Crystal record: Cu2Cr6B4O17 (Cm)

The starting structure is that of Cu2Al6B4O17 (Cm), with Al replaced by Cr.

VASP relaxed the atoms and the lattice in PBE+U, with PBE PAW potentials (B, O, Cr_pv, Cu), a 520 eV cutoff, Gaussian smearing of 0.05 eV, U = 3.7 eV on Cr d and 4×4×4 k-points along the computed cell's own vectors. r2SCAN was run once at that geometry, with no U, from the same starting spins. Its potential for Cr has the 3p shell in the core. The spins are collinear and spin–orbit coupling is left out, so no moment has an orbital part. An atom's moment is the part within a sphere round it, so the atoms' moments needn't add up to the cell's. In a test, such moments on V to Ni lay typically 0.2 to 0.4 μB from measured ordered moments. In a test, a search of spin orders like the one below ended with antiparallel spins for three in four known antiferromagnets, and with parallel ones for seven in eight ferromagnets.

Computing times, on virtual CPUs of a shared Intel Xeon server
Method | k-points | Work | Runs | Total CPU time
PBE+U (VASP) | 4×4×4 | 1 cell of 29 atoms, relaxed | 7 | 6.5 h
r2SCAN (VASP) | 4×4×4 | 1 cell of 29 atoms, fixed geometry | 1 | 2 h
A total includes any relaxation, mostly from another method's geometry, and further runs for band edges, spin states, other properties or references, whose cells and meshes can differ.

The PBE+U formation energy is against the pure elements, each relaxed by the same method but with no U on Cr. It includes the fitted corrections of Wang et al. (2021) that the Materials Project uses: −0.687 eV for each O and −1.999 eV for each Cr. In a test on known compounds, such values lay typically 0.05 eV per atom from measured enthalpies, and over 0.18 in one case of ten. It doesn't show whether the crystal is stable against other compounds.

The crystal is monoclinic, Cm (No. 8), with a = 15.394 Å, b = 6.092 Å, c = 10.949 Å, β = 134.7°. These and the sites are of the conventional cell, and the computed one has 29 atoms.

Element | Site | Position | Spin moment in PBE+U (μB) | Spin moment in r2SCAN (μB)
B | 2a | 0.7538, 0, 0.2530 | −0.01 | −0.01
B | 2a | 0.2424, 0, 0.7462 | 0.00 | 0.00
B | 2a | 0.4978, 0, 0.7426 | 0.00 | 0.00
B | 2a | 0.5020, 0, 0.2565 | 0.01 | 0.01
O | 2a | 0.7652, 0, 0.3899 | −0.03 | −0.01
O | 2a | 0.2343, 0, 0.6112 | −0.03 | −0.01
O | 2a | 0.6243, 0, 0.8614 | 0.03 | 0.02
O | 2a | 0.3757, 0, 0.1399 | 0.03 | 0.01
O | 2a | 0.7984, 0, 0.6551 | −0.02 | 0.00
O | 2a | 0.2141, 0, 0.3620 | −0.03 | −0.01
O | 2a | 0.8558, 0, 0.0625 | −0.06 | −0.07
O | 2a | 0.1455, 0, 0.9398 | 0.10 | 0.08
O | 4b | 0.0663, 0.3034, 0.3165 | −0.02 | 0.00
O | 4b | 0.4345, 0.1964, 0.6821 | 0.05 | 0.06
O | 4b | 0.2482, 0.3037, 0.1831 | 0.02 | 0.00
O | 4b | 0.2452, 0.1963, 0.8123 | −0.05 | −0.06
O | 2a | 0.0208, 0, 0.0362 | 0.00 | 0.00
Cr | 4b | 0.2539, 0.2513, 0.5069 | 2.93 | 2.87
Cr | 4b | 0.2482, 0.2510, 0.9961 | −2.93 | −2.87
Cr | 2a | 0.0316, 0, 0.2197 | 2.90 | 2.80
Cr | 2a | 0.1890, 0, 0.1605 | −2.90 | −2.80
Cu | 2a | 0.9726, 0, 0.7749 | 0.57 | 0.64
Cu | 2a | 0.8021, 0, 0.8308 | −0.57 | −0.63

Property | Method and value
Net spin moment of the 29-atom cell | PBE+U gives 0.00 μB, r2SCAN gives 0.00 μB
Formation energy | PBE+U gives −2.297 eV/atom
Volume | PBE+U gives 12.59 Å³ per atom

In PBE+U the state given has antiparallel spins that cancel, and a gap at the computed k-points. Its spins started with sizes of 4 μB on Cr and 1 μB on Cu. The crystal was first relaxed from a start with parallel spins, and two other patterns of signs were then tried at that geometry. The lower lay 17 meV per atom of Cr or Cu below the first state, so it was relaxed in its turn and is the one given. The first had parallel spins, with a net moment of 19.82 μB for this cell. An order that wasn't tried may lie lower. The relaxation kept the symmetry of the atoms and their starting spins. Any distortions of under 0.02 Å were then averaged out.